Computed properties of Au3NbSeS3 (R3m)

Au3NbSeS3 was built from Cu3NbSe4 (P-43m) by replacing Cu by Au, then replacing 75% of the Se by S in an ordered pattern.

The DFT code relaxed the cell in PBE, with the DFT code's soft PAW datasets, plane waves to 420 eV, Gaussian smearing of 0.02 eV. That geometry also served for the hybrid HSEsol. A copy was also relaxed with the machine-learned potential PET-OMAD-S.

Computing times, on virtual CPUs of a shared Intel Xeon (Granite Rapids) server
Method | k-points | One run
PBE | 4×4×4 | 35 s on 1 CPU
HSEsol | 3×3×3 | 2.6 min on 2 CPUs
PET-OMAD-S | n/a | under 1 s on 1 CPU
One run is the wall time to compute the 8-atom cell from scratch, at fixed geometry with those k-points, plus any analysis of its bands, orbitals and charges, which differs between methods.

The HSEsol k-mesh misses a band edge, which was reached by a step of 0.41 eV along the PBE bands.

Property | Method and value
Band gap (eV) | PBE gives 0.43, HSEsol gives 1.26
Volume per atom (Å³) | PBE gives 27.03, PET-OMAD-S gives 25.83
Bulk modulus (GPa) | PBE gives 35, PET-OMAD-S gives 40
Harmonic-mean electron mass (m_e) | PBE gives 0.231
Harmonic-mean hole mass (m_e) | PBE gives 0.50
Shear modulus (GPa) | PBE gives 19, PET-OMAD-S gives 22

In PBE the gap is indirect; the valence edge is mainly S p and Au d.

At 0 K, PBE finds no imaginary vibration at the zone centre, though PET-OMAD-S finds a vibration that is very soft or unstable.

The crystal is trigonal, R3m (No. 160, hexagonal axes), with a = 8.571 Å, c = 10.197 Å. Its sites are Au 9b (0.3348, 0.1674, 0.1641); S 9b (0.5166, 0.0332, 0.2537); Se 3a (0, 0, 0.2475); Nb 3a (0, 0, 0.9991).